Crystal record: YFe5Al7 (Imm2)

The starting structure is Materials Project mp-1215964.

VASP relaxed the atoms and the lattice in PBE, with PBE PAW potentials (Al, Fe_pv, Y_sv), a 520 eV cutoff, Gaussian smearing of 0.1 eV and 6×6×6 k-points along the computed cell's own vectors. The spins are collinear and spin–orbit coupling is left out, so no moment has an orbital part. An atom's moment is the part within a sphere round it, so the atoms' moments needn't add up to the cell's. In a test, such moments on V to Ni lay typically 0.2 to 0.4 μB from measured ordered moments. In a test, a search of spin orders like the one below ended with antiparallel spins for three in four known antiferromagnets, and with parallel ones for seven in eight ferromagnets.

Computing times, on virtual CPUs of a shared Intel Xeon server
Method | k-points | Work | Runs | Total CPU time
PBE (VASP) | 6×6×6 | 1 cell of 13 atoms, relaxed | 6 | 6.5 h
A total includes any relaxation, mostly from another method's geometry, and further runs for band edges, spin states, other properties or references, whose cells and meshes can differ.

The PBE formation energy is against the pure elements, each relaxed by the same method, and has no fitted corrections. In a test on known compounds, such values lay typically 0.05 eV per atom from measured enthalpies, and over 0.18 in one case of ten. It doesn't show whether the crystal is stable against other compounds.

Property | Method and value
Net spin moment of the 13-atom cell | PBE gives 8.42 μB
Formation energy | PBE gives −0.400 eV/atom
Volume | PBE gives 14.43 Å³ per atom

In PBE the state given has parallel spins, and no gap or one of under 0.1 eV. Its spins started with sizes of 3 μB on Fe. The crystal was first relaxed from a start with parallel spins, and two other patterns of signs were then tried at that geometry. The first state is the one given. The nearest other had antiparallel spins that cancel, and lay 4 meV per atom of Fe above it. So small a difference leaves the true order open. The relaxation kept the symmetry of the atoms and their starting spins. Any distortions of under 0.02 Å were then averaged out.

The crystal is orthorhombic, Imm2 (No. 44), with a = 5.014 Å, b = 8.656 Å, c = 8.646 Å. These and the sites are of the conventional cell, and the computed one has 13 atoms.

Element | Site | Position | Spin moment in PBE (μB)
Al | 2a | 0, 0, 0.6597 | −0.02
Al | 2a | 0, 0, 0.3398 | −0.02
Al | 4d | 0, 0.3423, 0.9918 | −0.02
Al | 2b | 0, 1/2, 0.2732 | −0.02
Al | 4d | 0, 0.2896, 0.5044 | −0.03
Fe | 8e | 0.2483, 0.2501, 0.2487 | 1.70
Fe | 2b | 1/2, 0, 0.2355 | 2.22
Y | 2a | 0, 0, 0.0049 | −0.15